Relaxed structures: Al2S3

Biaxial strain was applied to Al2S3 in the (001) plane. Positive strain is tensile. The atoms and the rest of the lattice relaxed, so that the only stress is the imposed one.

Al2S3 (Cc), -1.5% biaxial strain in the (001) plane, relaxed in PBEsol (VASP):
{"group": "Cc", "cell": {"a": 10.992, "b": 6.31, "c": 6.978, "beta": 121.11}, "sites": [["Al", "4a", 0.2999, 0.4302, 0.8866], ["Al", "4a", 0.4576, 0.0963, 0.3726], ["S", "4a", 0.0048, 0.0809, 0.001], ["S", "4a", 0.1625, 0.4064, 0.5003], ["S", "4a", 0.3252, 0.0795, 0.9895]]}

Al2S3 (Cc), -3% biaxial strain in the (001) plane, relaxed in PBEsol (VASP):
{"group": "Cc", "cell": {"a": 10.825, "b": 6.214, "c": 6.98, "beta": 120.58}, "sites": [["Al", "4a", 0.2994, 0.4291, 0.8849], ["Al", "4a", 0.4575, 0.0961, 0.3724], ["S", "4a", 0.0077, 0.0773, 0.9999], ["S", "4a", 0.1627, 0.4008, 0.5009], ["S", "4a", 0.3229, 0.076, 0.9919]]}

Al2S3 (Cc), -4.5% biaxial strain in the (001) plane, relaxed in PBEsol (VASP):
{"group": "Cc", "cell": {"a": 10.658, "b": 6.117, "c": 6.979, "beta": 119.98}, "sites": [["Al", "4a", 0.2986, 0.4285, 0.8823], ["Al", "4a", 0.4573, 0.096, 0.3714], ["S", "4a", 0.0103, 0.0748, 0.0012], ["S", "4a", 0.163, 0.3957, 0.5013], ["S", "4a", 0.3209, 0.0735, 0.9939]]}

Al2S3 (Cc), -4.5% biaxial strain in the (001) plane, other dimensions held, relaxed in PBEsol (VASP):
{"group": "Cc", "cell": {"a": 10.658, "b": 6.117, "c": 6.891, "beta": 120.43}, "sites": [["Al", "4a", 0.2995, 0.4277, 0.884], ["Al", "4a", 0.4578, 0.0963, 0.3734], ["S", "4a", 0.0115, 0.0738, 0.0024], ["S", "4a", 0.1622, 0.394, 0.4983], ["S", "4a", 0.3191, 0.0724, 0.9918]]}
